Relaxed structures: Al2Cu

Films of Al2Cu with (0001) faces were cut to different thicknesses. Each has the bulk's composition, and bare surfaces. Indices refer to the conventional cell of the ordered crystal (P-3m1). On the cubic axes of the simpler crystal in which Al and Cu aren't told apart, (0001) is of the type {111}. The in-plane lattice was held at the bulk's, and all atoms relaxed.

Al2Cu (P-3m1), relaxed in PBE (GPAW):
{"group": "P-3m1", "cell": {"a": 2.863, "c": 6.263}, "sites": [["Al", "2d", "1/3", "2/3", 0.6834], ["Cu", "1a", 0, 0, 0]]}

The (0001) surface of Al2Cu (P-3m1), 6.2 Å film, relaxed in PBE (GPAW):
3
Lattice="2.863 0 0 -1.4315 2.4794 0 0 0 16.9382" pbc="T T F"
Al 1.431 0.826 6.35
Cu 0 0 8.469
Al 0 1.653 10.588

The (0001) surface of Al2Cu (P-3m1), 12.4 Å film, relaxed in PBE (GPAW):
6
Lattice="2.863 0 0 -1.4315 2.4794 0 0 0 23.1628" pbc="T T F"
Al 1.431 0.826 6.326
Cu 0 0 8.419
Al 0 1.653 10.428
Al 1.431 0.826 12.735
Cu 0 0 14.744
Al 0 1.653 16.837

The (0001) surface of Al2Cu (P-3m1), 18.7 Å film, relaxed in PBE (GPAW):
9
Lattice="2.863 0 0 -1.4315 2.4794 0 0 0 29.3875" pbc="T T F"
Al 1.431 0.826 6.332
Cu 0 0 8.43
Al 0 1.653 10.423
Al 1.431 0.826 12.708
Cu 0 0 14.694
Al 0 1.653 16.68
Al 1.431 0.826 18.965
Cu 0 0 20.957
Al 0 1.653 23.056
